Ti6TaNb (P21/m)

Ti6TaNb was derived from Ti3Nb (Pmmn) by making a 2 + 2 superlattice of Nb and Ta (100) planes (on the ordered crystal's own axes).

Method
The geometry is from r2SCAN (VASP, 450 eV cutoff) under symmetry constraints. Values from PBEsol (GPAW) and the machine-learned potential PET-OMAD-S follow a separate relaxation.

Computing times, on virtual CPUs of a shared AMD EPYC server
Method | k-points | One run
r2SCAN (VASP) | 6×6×4 | not given
r2SCAN (GPAW) | 6×6×4 | 23 min on 8 CPUs
PBEsol (GPAW) | 6×6×4 | 9 min on 8 CPUs
TASK (VASP) | 6×6×4 | not given
PET-OMAD-S | n/a | under 1 s on 1 CPU
One run is the wall time to compute the 16-atom cell from scratch, at fixed geometry with those k-points, plus any analysis of its bands, orbitals and charges, which differs between methods.

A machine-learned potential finds that this structure, once disturbed, distorts and gains at least 10 meV per atom. The density of states is a broadened average over interpolated bands, and can be 20% or more from the value at the Fermi level itself. The k-mesh alone can make changes of about 3% in the density of states, so its trend here is hardly resolved.

Structure
The crystal is monoclinic (P21/m). Its primitive cell in fractional coordinates:
a, b, c = 5.253, 5.634, 9.43 Å; α, β, γ = 90°, 89.99°, 90°
Ti 0.8553 0.5 0.75
Ti 0.8604 0.5 0.2495
Ti 0.1396 0 0.0005
Ti 0.1447 0 0.5
Ti 0.36 0.7487 0.7488
Ti 0.3618 0.7484 0.2511
Ti 0.6382 0.7516 0.9989
Ti 0.64 0.7513 0.5012
Ti 0.36 0.2513 0.7488
Ti 0.3618 0.2516 0.2511
Ti 0.6382 0.2484 0.9989
Ti 0.64 0.2487 0.5012
Ta 0.8631 0 0.7505
Ta 0.1369 0.5 0.4995
Nb 0.8763 0 0.2498
Nb 0.1237 0.5 0.0002

Properties
Method | Formation energy (eV/atom) | Volume per atom (Å³) | Bulk modulus (GPa) | Density of states within 0.4 eV of E_F (states/eV per atom)
r2SCAN | 0.064 | 17.44 | n/a | 1.23
PBEsol | 0.066 | 16.87 | n/a | 1.33
PET-OMAD-S | 0.050 | 16.97 | 124 | n/a

It has no band gap in r2SCAN, and the states at the Fermi level are mainly Ti d.

Stability
At 0 K, PET-OMAD-S finds no imaginary vibration in a supercell of 64 atoms. In r2SCAN it is unstable against its elements.